Relaxed structures: Np2Se5

One point defect at a time was put into Np2Se5: Se vacancy (6-fold site); Se vacancy (4-fold site); Se interstitial. The perfect cell has 28 atoms. In each cell the atoms and the lattice relaxed.

A neutral Se vacancy (4-fold site) in Np2Se5 (P42/nmc), 28-atom cell, spin-polarized, relaxed in PBEsol:
{"group": "I-42m", "cell": {"a": 7.629, "c": 20.824}, "sites": [["Np", "8i", 0.2391, 0.2391, 0.4469], ["Np", "8i", 0.2494, 0.2494, 0.6994], ["Se", "2b", 0, 0, 0.5], ["Se", "4d", 0, 0.5, 0.25], ["Se", "8i", 0.1218, 0.1218, 0.3227], ["Se", "8i", 0.1218, 0.1218, 0.8233], ["Se", "16j", 0.1139, 0.3667, 0.0711]]}
